Crystal record: Mo4SSe3Te4 (Pm)

The starting structure is that of MoSeTe (P-3m1), with 1/4 of the Se replaced by S in one ordered arrangement.

Method
The geometry is from r2SCAN+rVV10 (VASP, 450 eV cutoff) under symmetry constraints. Single-point runs followed with the hybrid HSE06@PBE (GPAW) and revTPSS (VASP). Values from rev-vdW-DF2 (Quantum ESPRESSO) follow a separate relaxation.

Computing times, on virtual CPUs of a shared Intel Xeon server
Method | k-points | One run
r2SCAN+rVV10 (VASP) | 4×8×2 | not given
rev-vdW-DF2 (Quantum ESPRESSO) | 4×8×2 | 4.9 min on 8 CPUs
revTPSS (VASP) | 4×8×2 | not given
HSE06@PBE (GPAW) | 3×4×1 | not given
One run is the wall time to compute the 12-atom cell from scratch, at fixed geometry with those k-points, plus any analysis of its bands, orbitals and charges, which differs between methods.

Spin-orbit coupling is left out of the properties listed below, though the crystal holds Te. The formation energy's elemental references include the S8 molecule.

Structure
The crystal is monoclinic (Pm). Its primitive cell in extended XYZ format, in Å:
12
Lattice="0 5.902 -0.0001 3.4076 0 0 0 -0.0037 -13.6162" pbc="T T T"
S 1.704 4.913 -8.498
Se 0 3.938 -5.251
Se 1.704 0.981 -5.248
Se 0 1.965 -8.339
Mo 1.704 4.918 -3.635
Mo 0 3.958 -9.953
Mo 0 1.969 -3.638
Mo 1.704 0.952 -9.948
Te 1.704 4.912 -11.841
Te 0 3.934 -1.776
Te 0 1.966 -11.793
Te 1.704 0.985 -1.777

Properties
Property | Method and value
Band gap (eV) | r2SCAN+rVV10 gives 0.49, HSE06@PBE gives 0.85, rev-vdW-DF2 gives 0.29, revTPSS gives 0.39
Formation energy (eV/atom) | r2SCAN+rVV10 gives −0.524, rev-vdW-DF2 gives −0.455
Volume per atom (Å³) | r2SCAN+rVV10 gives 22.82, rev-vdW-DF2 gives 22.69
Harmonic-mean hole mass (m_e) | r2SCAN+rVV10 gives 1.10

In r2SCAN+rVV10 the gap is indirect; the valence edge is mainly Mo d and Se p; the conduction edge is mainly Mo d.